Relaxed structures: Hf4TiSe10

Biaxial strain was applied to a sheet of Hf4TiSe10 in its plane. Positive strain is tensile. Only the atoms relaxed in the strained cells.

A sheet of Hf4TiSe10, relaxed in r2SCAN (VASP):
15
Lattice="16.2453 0.0012 0 -0.4296 3.7099 0 0 0 16.1996" pbc="T T F"
Se 8.547 0.99 6.544
Se 11.572 3.22 6.524
Se 2.063 0.239 6.58
Se 15.051 1.743 6.593
Se 5.09 2.469 6.552
Ti 0 0 8.1
Hf 6.393 0.74 8.104
Hf 12.881 1.491 8.075
Hf 2.935 2.22 8.124
Hf 9.423 2.971 8.096
Se 10.726 1.242 9.648
Se 0.765 1.968 9.606
Se 13.753 3.472 9.619
Se 4.244 0.491 9.676
Se 7.269 2.721 9.655

A sheet of Hf4TiSe10, -1% biaxial strain in its plane, relaxed in r2SCAN (VASP):
15
Lattice="16.0846 0.0014 0 -0.4253 3.6728 0 0 0 16.1996" pbc="T T F"
Se 8.461 0.98 6.528
Se 5.039 2.444 6.537
Se 11.457 3.188 6.507
Se 2.043 0.237 6.565
Se 14.903 1.726 6.578
Ti 0 0 8.1
Hf 6.329 0.733 8.105
Hf 12.754 1.477 8.075
Hf 2.905 2.197 8.124
Hf 9.33 2.941 8.095
Se 0.756 1.949 9.621
Se 13.616 3.438 9.635
Se 4.202 0.487 9.693
Se 10.621 1.23 9.663
Se 7.198 2.695 9.671

A sheet of Hf4TiSe10, -1% biaxial strain in its plane, relaxed in PBEsol (VASP):
15
Lattice="15.8049 -0.0013 0 -0.4185 3.614 0 0 0 16.1996" pbc="T T F"
Se 2.003 0.232 6.542
Se 8.312 0.962 6.506
Se 4.945 2.404 6.516
Se 11.259 3.135 6.482
Se 14.653 1.697 6.557
Ti 0 0 8.1
Hf 6.215 0.72 8.106
Hf 12.543 1.452 8.072
Hf 2.844 2.16 8.128
Hf 9.172 2.893 8.094
Se 0.734 1.916 9.642
Se 4.127 0.478 9.717
Se 10.441 1.209 9.684
Se 7.074 2.65 9.693
Se 13.384 3.381 9.657

A sheet of Hf4TiSe10, +1% biaxial strain in its plane, relaxed in r2SCAN (VASP):
15
Lattice="16.4095 0.0014 0 -0.4339 3.747 0 0 0 16.1996" pbc="T T F"
Se 11.688 3.252 6.541
Se 2.083 0.241 6.596
Se 8.634 1 6.561
Se 15.201 1.76 6.609
Se 5.142 2.494 6.567
Ti 0 0 8.1
Hf 6.458 0.748 8.102
Hf 13.01 1.506 8.076
Hf 2.965 2.242 8.124
Hf 9.518 3.001 8.097
Se 10.834 1.254 9.633
Se 0.774 1.988 9.591
Se 7.342 2.749 9.639
Se 13.892 3.507 9.604
Se 4.287 0.496 9.658

A sheet of Hf4TiSe10, +1% biaxial strain in its plane, relaxed in PBEsol (VASP):
15
Lattice="16.1242 -0.0013 0 -0.4269 3.687 0 0 0 16.1996" pbc="T T F"
Se 8.484 0.982 6.539
Se 5.048 2.453 6.545
Se 11.487 3.198 6.52
Se 2.042 0.236 6.574
Se 14.947 1.731 6.593
Ti 0 0 8.1
Hf 6.344 0.735 8.102
Hf 12.79 1.481 8.076
Hf 2.907 2.205 8.123
Hf 9.353 2.951 8.098
Se 0.751 1.955 9.607
Se 13.655 3.449 9.625
Se 4.21 0.488 9.68
Se 10.649 1.233 9.655
Se 7.213 2.703 9.66

A sheet of Hf4TiSe10, +2% biaxial strain in its plane, relaxed in r2SCAN (VASP):
15
Lattice="16.572 0.0014 0 -0.4381 3.7841 0 0 0 16.1996" pbc="T T F"
Se 2.104 0.244 6.612
Se 8.72 1.01 6.577
Se 15.35 1.777 6.624
Se 5.193 2.519 6.583
Se 11.804 3.284 6.558
Ti 0 0 8.1
Hf 6.523 0.755 8.102
Hf 13.139 1.521 8.076
Hf 2.995 2.264 8.124
Hf 9.611 3.03 8.098
Se 4.33 0.501 9.641
Se 10.94 1.267 9.617
Se 0.784 2.008 9.575
Se 7.414 2.776 9.623
Se 14.03 3.542 9.588

A sheet of Hf4TiSe10, +2% biaxial strain in its plane, relaxed in PBEsol (VASP):
15
Lattice="16.2838 -0.0013 0 -0.4311 3.7235 0 0 0 16.1996" pbc="T T F"
Se 11.6 3.23 6.537
Se 2.062 0.239 6.591
Se 8.569 0.992 6.556
Se 15.093 1.748 6.608
Se 5.099 2.477 6.561
Ti 0 0 8.1
Hf 6.407 0.742 8.101
Hf 12.916 1.496 8.076
Hf 2.937 2.227 8.124
Hf 9.446 2.98 8.099
Se 10.754 1.245 9.639
Se 0.76 1.975 9.591
Se 7.284 2.73 9.644
Se 13.791 3.484 9.609
Se 4.252 0.492 9.663
